Mo4SSe6Te (Pm)

The starting structure is that of MoSe2 (P6_3/mmc), with 1/8 of the Se replaced by Te and 1/8 of the Se replaced by S in one ordered arrangement.

Method
The geometry is from PBE+D3(BJ) (VASP, 450 eV cutoff) under symmetry constraints. Single-point runs followed with the hybrid HSE06@PBE (GPAW). Values from the machine-learned potential SevenNet-l3i5+D3(BJ) follow a separate relaxation.

Computing times, on virtual CPUs of a shared server
Method | k-points | One run
PBE+D3(BJ) (VASP) | 5×8×2 | not given
GLLB-SC (GPAW) | 5×8×2 | 3.1 min on 4 CPUs
HSE06@PBE (GPAW) | 3×5×1 | 2.3 min on 2 CPUs
SevenNet-l3i5+D3(BJ) | n/a | under 1 s on 1 CPU
One run is the wall time to compute the 12-atom cell from scratch, at fixed geometry with those k-points, plus any analysis of its bands, orbitals and charges, which differs between methods.

Spin-orbit coupling is left out of the properties listed below, though the crystal holds Te. The formation energy's elemental references include the S8 molecule.

Structure
Monoclinic, Pm (No. 6), with a = 5.689 Å, b = 3.289 Å, c = 12.818 Å, β = 90.0°
S 1b (0.831, 1/2, 0.1223)
Se 1a (0.668, 0, 0.6230), 1b (0.832, 1/2, 0.3740), 1a (0.668, 0, 0.8846), 1a (0.334, 0, 0.1123), 1b (0.166, 1/2, 0.6236), 1b (0.167, 1/2, 0.8841)
Mo 1a (0.674, 0, 0.2408), 1b (0.833, 1/2, 0.7538), 1b (0.159, 1/2, 0.2401), 1a (0.334, 0, 0.7536)
Te 1a (0.333, 0, 0.3880)

Properties
Property | Method and value
Band gap (eV) | PBE+D3(BJ) gives 0.59, HSE06@PBE gives 1.03
Formation energy (eV/atom) | PBE+D3(BJ) gives −0.658, SevenNet-l3i5+D3(BJ) gives −0.666
Volume per atom (Å³) | PBE+D3(BJ) gives 19.99, SevenNet-l3i5+D3(BJ) gives 20.19
Bulk modulus (GPa) | SevenNet-l3i5+D3(BJ) gives 47

In PBE+D3(BJ) the gap is indirect; the valence edge is mainly Mo d; the conduction edge is mainly Mo d.

Stability
At 0 K, SevenNet-l3i5+D3(BJ) finds no imaginary vibration in a supercell of 24 atoms.